Relaxed structures: Na6MnCl8

One point defect at a time was put into Na6MnCl8: Na vacancy; Cl vacancy (5-fold site). The perfect cell has 30 atoms. Its lattice was held, and the atoms relaxed.

Na6MnCl8 (Fm-3m), spin-polarized, relaxed in PBEsol:
{"group": "Fm-3m", "cell": {"a": 11.147}, "sites": [["Cl", "8c", 0.25, 0.25, 0.25], ["Cl", "24e", 0, 0, 0.2266], ["Mn", "4a", 0, 0, 0], ["Na", "24d", 0, 0.25, 0.25]]}

A neutral Na vacancy in Na6MnCl8 (Fm-3m), 30-atom cell, spin-polarized, relaxed in PBEsol:
{"group": "C2/m", "cell": {"a": 11.147, "b": 11.147, "c": 11.147, "beta": 90.0}, "sites": [["Cl", "4g", 0, 0.2499, 0], ["Cl", "4h", 0, 0.2391, 0.5], ["Cl", "4i", 0.0338, 0, 0.2454], ["Cl", "4i", 0.0373, 0.5, 0.7566], ["Cl", "4i", 0.2484, 0, 0.0308], ["Cl", "4i", 0.2487, 0, 0.4594], ["Cl", "8j", 0.2497, 0.2313, 0.2469], ["Mn", "4i", 0.2495, 0.5, 0.7505], ["Na", "2a", 0, 0, 0], ["Na", "2b", 0, 0.5, 0], ["Na", "2c", 0, 0, 0.5], ["Na", "4e", 0.25, 0.25, 0], ["Na", "4f", 0.25, 0.25, 0.5], ["Na", "8j", 0.0008, 0.255, 0.2568]]}

A neutral Cl vacancy (5-fold site) in Na6MnCl8 (Fm-3m), 30-atom cell, spin-polarized, relaxed in PBEsol:
{"group": "Amm2", "cell": {"a": 11.147, "b": 11.147, "c": 11.147}, "sites": [["Cl", "2a", 0, 0, 0.2267], ["Cl", "2a", 0, 0, 0.7733], ["Cl", "2b", 0.5, 0, 0.7387], ["Cl", "4c", 0.227, 0, 0.0007], ["Cl", "4c", 0.2774, 0, 0.4972], ["Cl", "4d", 0, 0.2268, 0.9993], ["Cl", "4e", 0.5, 0.2232, 0.4989], ["Cl", "8f", 0.2508, 0.2489, 0.2488], ["Mn", "2a", 0, 0, 0.0002], ["Mn", "2b", 0.5, 0, 0.5008], ["Na", "4c", 0.2509, 0, 0.251], ["Na", "4c", 0.252, 0, 0.7498], ["Na", "4d", 0, 0.25, 0.7492], ["Na", "4e", 0.5, 0.2469, 0.7521], ["Na", "8f", 0.2504, 0.2499, 0.4988]]}
